Relaxed structures: Zr2TlC

Biaxial strain was applied to Zr2TlC in the (11-20) plane. Positive strain is tensile. Indices refer to the conventional cell of the ordered crystal (P63/mmc). The atoms and the rest of the lattice relaxed, so that the only stress is the imposed one.

Zr2TlC (P63/mmc), -3% biaxial strain in the (11-20) plane, relaxed in PBEsol (GPAW):
{"group": "Cmcm", "cell": {"a": 3.399, "b": 5.612, "c": 14.422}, "sites": [["C", "4a", 0, 0, 0], ["Tl", "4c", 0, 0.3222, 0.75], ["Zr", "8f", 0, 0.3349, 0.0838]]}

Zr2TlC (P63/mmc), -1.5% biaxial strain in the (11-20) plane, relaxed in PBEsol (GPAW):
{"group": "Cmcm", "cell": {"a": 3.367, "b": 5.699, "c": 14.645}, "sites": [["C", "4a", 0, 0, 0], ["Tl", "4c", 0, 0.3285, 0.75], ["Zr", "8f", 0, 0.334, 0.083]]}

Zr2TlC (P63/mmc), +1.5% biaxial strain in the (11-20) plane, relaxed in PBEsol (GPAW):
{"group": "Cmcm", "cell": {"a": 3.317, "b": 5.872, "c": 15.091}, "sites": [["C", "4a", 0, 0, 0], ["Tl", "4c", 0, 0.337, 0.25], ["Zr", "8f", 0, 0.333, 0.5812]]}

Zr2TlC (P63/mmc), +3% biaxial strain in the (11-20) plane, relaxed in PBEsol (GPAW):
{"group": "Cmcm", "cell": {"a": 3.296, "b": 5.959, "c": 15.314}, "sites": [["C", "4a", 0, 0, 0], ["Tl", "4c", 0, 0.3396, 0.25], ["Zr", "8f", 0, 0.3329, 0.5803]]}

Zr2TlC (P63/mmc), +3% biaxial strain in the (11-20) plane, other dimensions held, relaxed in PBEsol (GPAW):
{"group": "Cmcm", "cell": {"a": 3.34, "b": 5.959, "c": 15.314}, "sites": [["C", "4a", 0, 0, 0], ["Tl", "4c", 0, 0.3374, 0.25], ["Zr", "8f", 0, 0.3331, 0.58]]}
